Crystal record: V2Se5 (I4/mmm)

V2Se5 was modelled from Ta2O5 (I4/mmm) by replacing Ta by V, then replacing O by Se.

Method
The geometry is from PBE (Quantum ESPRESSO, 40 Ry cutoff) under symmetry constraints. Values from the machine-learned potential PET-MAD-S 1.6 follow a separate relaxation.

Computing times, on virtual CPUs of a shared server
Method | k-points | One run
PBE (Quantum ESPRESSO) | 8×8×8 | 1.9 min on 6 CPUs
PET-MAD-S 1.6 | n/a | under 1 s on 1 CPU
One run is the wall time to compute the 7-atom cell from scratch, at fixed geometry with those k-points, plus any analysis of its bands, orbitals and charges, which differs between methods.

A machine-learned potential finds that this structure, once disturbed, distorts and gains at least 131 meV per atom. The density of states is a broadened average over interpolated bands, and can be 20% or more from the value at the Fermi level itself.

Properties
Formation energy (eV/atom): PBE gives −0.203
Volume per atom (Å³): PBE gives 34.70, PET-MAD-S 1.6 gives 34.04
Density of states at E_F (states/eV per atom): PBE gives 0.78

It has no band gap in PBE, and the states at the Fermi level are mainly V d and Se p.

Stability
At 0 K, PET-MAD-S 1.6 finds it unstable against strain.

Structure
The crystal is tetragonal, I4/mmm (No. 139), with a = 6.474 Å, c = 11.590 Å. Its sites are Se 2a (0, 0, 0), 8f (1/4, 1/4, 1/4); V 4e (0, 0, 0.1964).